Sc4RuZnGa2 (R-3m)

The starting structure is that of Sc2RuGa (Fm-3m), with half of the Ru replaced by Zn in one ordered arrangement.

How was it computed?
The geometry is from PBEsol (VASP, 450 eV cutoff) under symmetry constraints. Values from the machine-learned potential PET-OMAD-S follow a separate relaxation.

Computing times, on virtual CPUs of a shared server
Method | k-points | One run
PBEsol (VASP) | 9×9×9 | not given
MS2 (GPAW) | 9×9×9 | 22 min on 8 CPUs
PET-OMAD-S | n/a | under 1 s on 1 CPU
One run is the wall time to compute the 8-atom cell from scratch, at fixed geometry with those k-points, plus any analysis of its bands, orbitals and charges, which differs between methods.

The density of states is a broadened average over interpolated bands, and can be 20% or more from the value at the Fermi level itself. The k-mesh alone can make changes of about 3% in the density of states, so its trend here is hardly resolved.

What does the calculation predict?
Property | Method and value
Formation energy (eV/atom) | PBEsol gives −0.594, PET-OMAD-S gives −0.592
Volume per atom (Å³) | PBEsol gives 17.44, PET-OMAD-S gives 17.46
Bulk modulus (GPa) | PET-OMAD-S gives 96
Density of states at E_F (states/eV per atom) | PBEsol gives 0.48

It has no band gap in PBEsol, and the states at the Fermi level are mainly Sc d.

What is known of its stability?
At 0 K, PET-OMAD-S finds no imaginary vibration in a supercell of 64 atoms.

Where are the atoms?
The crystal is trigonal (R-3m). Its primitive cell in POSCAR format:
Sc4RuZnGa2
1.0
0 -2.3121 4.0046
0 -2.3121 -4.0046
7.5323 2.3121 -1.3349
Sc Zn Ga Ru
4 1 2 1
Direct
0.2542 0.1271 0.3813
0.7556 0.3778 0.1334
0.2444 0.6222 0.8666
0.7458 0.8729 0.6187
0 0 0
0.4979 0.749 0.2469
0.5021 0.251 0.7531
0 0.5 0.5